Relaxed structures: TiCoPdGa

In TiCoPdGa, one Ga atom in 8 was replaced by Zn, Ge or Pb. All runs used one cell of 32 atoms, in which the atoms and the lattice relaxed.

TiCoPdGa (I-4m2), relaxed in r2SCAN:
{"group": "I-4m2", "cell": {"a": 3.892, "c": 7.089}, "sites": [["Co", "2c", 0, 0.5, 0.25], ["Ga", "2b", 0, 0, 0.5], ["Pd", "2d", 0, 0.5, 0.75], ["Ti", "2a", 0, 0, 0]]}

TiCoPdGa (I-4m2), relaxed in PBEsol:
{"group": "I-4m2", "cell": {"a": 3.864, "c": 7.083}, "sites": [["Co", "2c", 0, 0.5, 0.25], ["Ga", "2b", 0, 0, 0.5], ["Pd", "2d", 0, 0.5, 0.75], ["Ti", "2a", 0, 0, 0]]}

TiCoPdGa (I-4m2), relaxed in r2SCAN+SOC:
{"group": "I-4m2", "cell": {"a": 3.893, "c": 7.086}, "sites": [["Co", "2c", 0, 0.5, 0.25], ["Ga", "2b", 0, 0, 0.5], ["Pd", "2d", 0, 0.5, 0.75], ["Ti", "2a", 0, 0, 0]]}

TiCoPdGa (I-4m2), relaxed in HSE06:
{"group": "I-4m2", "cell": {"a": 3.902, "c": 7.022}, "sites": [["Co", "2c", 0, 0.5, 0.25], ["Ga", "2b", 0, 0, 0.5], ["Pd", "2d", 0, 0.5, 0.75], ["Ti", "2a", 0, 0, 0]]}

TiCoPdGa (I-4m2), relaxed in HISS:
{"group": "I-4m2", "cell": {"a": 3.906, "c": 6.94}, "sites": [["Co", "2c", 0, 0.5, 0.25], ["Ga", "2b", 0, 0, 0.5], ["Pd", "2d", 0, 0.5, 0.75], ["Ti", "2a", 0, 0, 0]]}

Zn substituting for Ga in TiCoPdGa (I-4m2), 1 in 8, relaxed in r2SCAN:
{"group": "I-4m2", "cell": {"a": 7.786, "c": 14.143}, "sites": [["Co", "8i", 0, 0.2498, 0.3747], ["Co", "8i", 0, 0.2508, 0.8736], ["Ga", "2b", 0, 0, 0.5], ["Ga", "4f", 0, 0.5, 0.0001], ["Ga", "8h", 0.25, 0.25, 0.25], ["Pd", "8i", 0, 0.249, 0.1248], ["Pd", "8i", 0, 0.2495, 0.6246], ["Ti", "2c", 0, 0.5, 0.25], ["Ti", "2d", 0, 0.5, 0.75], ["Ti", "4e", 0, 0, 0.25], ["Ti", "8g", 0.2484, 0.2484, 0], ["Zn", "2a", 0, 0, 0]]}

Zn substituting for Ga in TiCoPdGa (I-4m2), 1 in 8, relaxed in PBEsol:
{"group": "I-4m2", "cell": {"a": 7.727, "c": 14.145}, "sites": [["Co", "8i", 0, 0.2499, 0.3747], ["Co", "8i", 0, 0.2507, 0.8737], ["Ga", "2b", 0, 0, 0.5], ["Ga", "4f", 0, 0.5, 0.0001], ["Ga", "8h", 0.25, 0.25, 0.25], ["Pd", "8i", 0, 0.2489, 0.1248], ["Pd", "8i", 0, 0.2496, 0.6245], ["Ti", "2c", 0, 0.5, 0.25], ["Ti", "2d", 0, 0.5, 0.75], ["Ti", "4e", 0, 0, 0.2501], ["Ti", "8g", 0.2483, 0.2483, 0], ["Zn", "2a", 0, 0, 0]]}

Zn substituting for Ga in TiCoPdGa (I-4m2), 1 in 8, relaxed in HSE06:
{"group": "I-4m2", "cell": {"a": 7.811, "c": 14.001}, "sites": [["Co", "8i", 0, 0.2495, 0.3748], ["Co", "8i", 0, 0.2508, 0.8737], ["Ga", "2b", 0, 0, 0.5], ["Ga", "4f", 0, 0.5, 0.0002], ["Ga", "8h", 0.25, 0.25, 0.75], ["Pd", "8i", 0, 0.2497, 0.6247], ["Pd", "8i", 0, 0.2498, 0.1253], ["Ti", "2c", 0, 0.5, 0.25], ["Ti", "2d", 0, 0.5, 0.75], ["Ti", "4e", 0, 0, 0.2499], ["Ti", "8g", 0.2483, 0.2483, 0], ["Zn", "2a", 0, 0, 0]]}

Zn substituting for Ga in TiCoPdGa (I-4m2), 1 in 8, relaxed in HISS:
{"group": "I-4m2", "cell": {"a": 7.827, "c": 13.813}, "sites": [["Co", "8i", 0, 0.2493, 0.3748], ["Co", "8i", 0, 0.2504, 0.8737], ["Ga", "2b", 0, 0, 0.5], ["Ga", "4f", 0, 0.5, 0.0002], ["Ga", "8h", 0.2499, 0.2501, 0.75], ["Pd", "8i", 0, 0.2499, 0.6246], ["Pd", "8i", 0, 0.2503, 0.1255], ["Ti", "2c", 0, 0.5, 0.25], ["Ti", "2d", 0, 0.5, 0.75], ["Ti", "4e", 0, 0, 0.2498], ["Ti", "8g", 0.2482, 0.2482, 0], ["Zn", "2a", 0, 0, 0]]}

Ge substituting for Ga in TiCoPdGa (I-4m2), 1 in 8, relaxed in r2SCAN:
{"group": "I-4m2", "cell": {"a": 7.786, "c": 14.183}, "sites": [["Co", "8i", 0, 0.2487, 0.8755], ["Co", "8i", 0, 0.2503, 0.3757], ["Ga", "2b", 0, 0, 0.5], ["Ga", "4f", 0, 0.5, 0.0005], ["Ga", "8h", 0.2492, 0.2508, 0.75], ["Ge", "2a", 0, 0, 0], ["Pd", "8i", 0, 0.2509, 0.6244], ["Pd", "8i", 0, 0.2513, 0.127], ["Ti", "2c", 0, 0.5, 0.25], ["Ti", "2d", 0, 0.5, 0.75], ["Ti", "4e", 0, 0, 0.2515], ["Ti", "8g", 0.249, 0.249, 0]]}

Ge substituting for Ga in TiCoPdGa (I-4m2), 1 in 8, relaxed in PBEsol:
{"group": "I-4m2", "cell": {"a": 7.727, "c": 14.181}, "sites": [["Co", "8i", 0, 0.2486, 0.8753], ["Co", "8i", 0, 0.2502, 0.3755], ["Ga", "2b", 0, 0, 0.5], ["Ga", "4f", 0, 0.5, 0.0006], ["Ga", "8h", 0.2492, 0.2508, 0.75], ["Ge", "2a", 0, 0, 0], ["Pd", "8i", 0, 0.251, 0.6244], ["Pd", "8i", 0, 0.2513, 0.1269], ["Ti", "2c", 0, 0.5, 0.25], ["Ti", "2d", 0, 0.5, 0.75], ["Ti", "4e", 0, 0, 0.2515], ["Ti", "8g", 0.2489, 0.2489, 0]]}

Ge substituting for Ga in TiCoPdGa (I-4m2), 1 in 8, relaxed in HSE06:
{"group": "I-4m2", "cell": {"a": 7.794, "c": 14.082}, "sites": [["Co", "8i", 0, 0.2492, 0.8758], ["Co", "8i", 0, 0.2504, 0.3757], ["Ga", "2b", 0, 0, 0.5], ["Ga", "4f", 0, 0.5, 0.0003], ["Ga", "8h", 0.2495, 0.2505, 0.75], ["Ge", "2a", 0, 0, 0], ["Pd", "8i", 0, 0.2505, 0.1262], ["Pd", "8i", 0, 0.2506, 0.6246], ["Ti", "2c", 0, 0.5, 0.25], ["Ti", "2d", 0, 0.5, 0.75], ["Ti", "4e", 0, 0, 0.2512], ["Ti", "8g", 0.2495, 0.2495, 0]]}

Ge substituting for Ga in TiCoPdGa (I-4m2), 1 in 8, relaxed in HISS:
{"group": "I-4m2", "cell": {"a": 7.799, "c": 13.942}, "sites": [["Co", "8i", 0, 0.2496, 0.8754], ["Co", "8i", 0, 0.2505, 0.3757], ["Ga", "2b", 0, 0, 0.5], ["Ga", "4f", 0, 0.5, 0.0003], ["Ga", "8h", 0.2495, 0.2505, 0.75], ["Ge", "2a", 0, 0, 0], ["Pd", "8i", 0, 0.2499, 0.1259], ["Pd", "8i", 0, 0.2504, 0.6246], ["Ti", "2c", 0, 0.5, 0.25], ["Ti", "2d", 0, 0.5, 0.75], ["Ti", "4e", 0, 0, 0.2513], ["Ti", "8g", 0.2497, 0.2497, 0]]}

Pb substituting for Ga in TiCoPdGa (I-4m2), 1 in 8, relaxed in r2SCAN:
{"group": "I-4m2", "cell": {"a": 7.85, "c": 14.254}, "sites": [["Co", "8i", 0, 0.2475, 0.376], ["Co", "8i", 0, 0.2572, 0.8695], ["Ga", "2b", 0, 0, 0.5], ["Ga", "4f", 0, 0.5, 0.5019], ["Ga", "8h", 0.2494, 0.2506, 0.75], ["Pb", "2a", 0, 0, 0], ["Pd", "8i", 0, 0.2483, 0.6264], ["Pd", "8i", 0, 0.2596, 0.1289], ["Ti", "2c", 0, 0.5, 0.25], ["Ti", "2d", 0, 0.5, 0.75], ["Ti", "4e", 0, 0, 0.2492], ["Ti", "8g", 0.2432, 0.2432, 0.5]]}

Pb substituting for Ga in TiCoPdGa (I-4m2), 1 in 8, relaxed in PBEsol:
{"group": "I-4m2", "cell": {"a": 7.788, "c": 14.255}, "sites": [["Co", "8i", 0, 0.2475, 0.3758], ["Co", "8i", 0, 0.2568, 0.8693], ["Ga", "2b", 0, 0, 0.5], ["Ga", "4f", 0, 0.5, 0.5021], ["Ga", "8h", 0.2496, 0.2504, 0.75], ["Pb", "2a", 0, 0, 0], ["Pd", "8i", 0, 0.2483, 0.6265], ["Pd", "8i", 0, 0.2597, 0.1287], ["Ti", "2c", 0, 0.5, 0.25], ["Ti", "2d", 0, 0.5, 0.75], ["Ti", "4e", 0, 0, 0.2487], ["Ti", "8g", 0.2432, 0.2432, 0.5]]}

Pb substituting for Ga in TiCoPdGa (I-4m2), 1 in 8, relaxed in r2SCAN+SOC:
{"group": "I-4m2", "cell": {"a": 7.847, "c": 14.258}, "sites": [["Co", "8i", 0, 0.2476, 0.3761], ["Co", "8i", 0, 0.257, 0.8695], ["Ga", "2b", 0, 0, 0.5], ["Ga", "4f", 0, 0.5, 0.5018], ["Ga", "8h", 0.2494, 0.2506, 0.75], ["Pb", "2a", 0, 0, 0], ["Pd", "8i", 0, 0.2484, 0.6263], ["Pd", "8i", 0, 0.2595, 0.129], ["Ti", "2c", 0, 0.5, 0.25], ["Ti", "2d", 0, 0.5, 0.75], ["Ti", "4e", 0, 0, 0.2493], ["Ti", "8g", 0.2435, 0.2435, 0.5]]}

Pb substituting for Ga in TiCoPdGa (I-4m2), 1 in 8, relaxed in HSE06:
{"group": "I-4m2", "cell": {"a": 7.859, "c": 14.149}, "sites": [["Co", "8i", 0, 0.2478, 0.3762], ["Co", "8i", 0, 0.2569, 0.8703], ["Ga", "2b", 0, 0, 0.5], ["Ga", "4f", 0, 0.5, 0.5011], ["Ga", "8h", 0.2493, 0.2507, 0.75], ["Pb", "2a", 0, 0, 0], ["Pd", "8i", 0, 0.2488, 0.626], ["Pd", "8i", 0, 0.258, 0.1287], ["Ti", "2c", 0, 0.5, 0.25], ["Ti", "2d", 0, 0.5, 0.75], ["Ti", "4e", 0, 0, 0.2501], ["Ti", "8g", 0.2436, 0.2436, 0.5]]}

Pb substituting for Ga in TiCoPdGa (I-4m2), 1 in 8, relaxed in HISS:
{"group": "I-4m2", "cell": {"a": 7.872, "c": 13.992}, "sites": [["Co", "8i", 0, 0.2479, 0.3757], ["Co", "8i", 0, 0.257, 0.8707], ["Ga", "2b", 0, 0, 0.5], ["Ga", "4f", 0, 0.5, 0.5002], ["Ga", "8h", 0.2492, 0.2508, 0.75], ["Pb", "2a", 0, 0, 0], ["Pd", "8i", 0, 0.2492, 0.6257], ["Pd", "8i", 0, 0.2571, 0.1289], ["Ti", "2c", 0, 0.5, 0.25], ["Ti", "2d", 0, 0.5, 0.75], ["Ti", "4e", 0, 0, 0.251], ["Ti", "8g", 0.2441, 0.2441, 0.5]]}
